Magnetic moments of Er3SmFe8As8 (P4/mmm)

The starting structure is that of Pr3LaCo8P8 (P4/mmm), with La replaced by Sm, Co replaced by Fe, Pr replaced by Er, and P replaced by As.

Method
VASP relaxed the atoms and the lattice in PBE, with PBE PAW potentials (Fe_pv, As, Sm_3, Er_3), a 520 eV cutoff, Gaussian smearing of 0.1 eV and 7×7×2 k-points along the computed cell's own vectors. The spins are collinear and spin–orbit coupling is left out, so no moment has an orbital part. An atom's moment is the part within a sphere round it, so the atoms' moments needn't add up to the cell's.

Computing times, on virtual CPUs of a shared server
Method | k-points | Work | Runs | Total CPU time
PBE (VASP) | 7×7×2 | 1 cell of 20 atoms, relaxed | 4 | 7.9 h
A total includes any relaxation, mostly from another method's geometry, and further runs for band edges, spin states, other properties or references, whose cells and meshes can differ.

The 4f electrons of Sm are frozen in the core, as in Sm³⁺, so no computed moment includes theirs. By Hund's rules the free ion has 0.71 μB, from spin and orbit together, and a crystal's field can lower that. The 4f electrons of Er are frozen in the core, as in Er³⁺, so no computed moment includes theirs. By Hund's rules the free ion has 9 μB, from spin and orbit together, and a crystal's field can lower that. The PBE formation energy is against the pure elements, each relaxed by the same method, and has no fitted corrections. In a test on known compounds, such values lay typically 0.05 eV per atom from measured enthalpies, and over 0.18 in one case of ten. It doesn't show whether the crystal is stable against other compounds.

Results
Net spin moment of the 20-atom cell, without the 4f electrons of Sm and Er: PBE gives 0.00 μB
Formation energy: PBE gives −0.616 eV/atom
Volume: PBE gives 15.82 Å³ per atom

In PBE the state given has no atom with a moment of 0.1 μB or more, and no gap or one of under 0.1 eV. Its spins started with sizes of 3 μB on Fe. The crystal was first relaxed from a start with parallel spins, and two other patterns of signs were then tried at that geometry. Both ended with much the same moments as the first. An order that wasn't tried may lie lower. The relaxation kept the symmetry of the atoms and their starting spins. Any distortions of under 0.02 Å were then averaged out.

Structure
The crystal is tetragonal, P4/mmm (No. 123), with a = 3.970 Å, c = 20.074 Å. These and the sites are of the conventional cell, and the computed one has 20 atoms.

Element | Site | Position | Spin moment in PBE, without the 4f electrons of Sm and Er (μB)
Fe | 4i | 0, 1/2, 0.1287 | 0.00
Fe | 4i | 0, 1/2, 0.3761 | 0.00
As | 2h | 1/2, 1/2, 0.0696 | 0.00
As | 2g | 0, 0, 0.3180 | 0.00
As | 2h | 1/2, 1/2, 0.4343 | 0.00
As | 2g | 0, 0, 0.1864 | 0.00
Sm | 1a | 0, 0, 0 | 0.00
Er | 2h | 1/2, 1/2, 0.2522 | 0.00
Er | 1b | 0, 0, 1/2 | 0.00